Computed properties of MgSn2CdS4 (Cmmm)

MgSn2CdS4 was built from MgSn2ZnO4 (Amm2; itself made from SnO by substitution) by replacing O by S, then replacing Zn by Cd.

Structure relaxed by rev-vdW-DF2 in the program VASP.

Computing times, on virtual CPUs of a shared server
Method | k-points | One run
rev-vdW-DF2 (VASP) | 10×5×5 | 2.7 min on 2 CPUs
revTPSS (VASP) | 10×5×5 | 4.8 min on 4 CPUs
One run is the wall time to compute the 8-atom cell from scratch, at fixed geometry with those k-points, plus any analysis of its bands, orbitals and charges, which differs between methods.

A machine-learned potential finds that this structure, once disturbed, distorts and gains at least 13 meV per atom. The density of states is a broadened average over interpolated bands, and can be 20% or more from the value at the Fermi level itself. The formation energy's elemental references include the S8 molecule.

Orthorhombic, Cmmm (No. 65), with a = 7.912 Å, b = 11.170 Å, c = 3.959 Å
S 4h (0.240, 0, 1/2), 4i (0, 0.2430, 0)
Mg 2a (0, 0, 0)
Cd 2b (0, 1/2, 0)
Sn 4f (1/4, 1/4, 1/2)

Formation energy (eV/atom): rev-vdW-DF2 gives −0.769
Volume per atom (Å³): rev-vdW-DF2 gives 21.87
Density of states at E_F (states/eV per atom): rev-vdW-DF2 gives 0.13

It has no band gap in rev-vdW-DF2. Local-orbital LDA in the program CP2K has no result, as its relaxation didn't settle in 14 steps.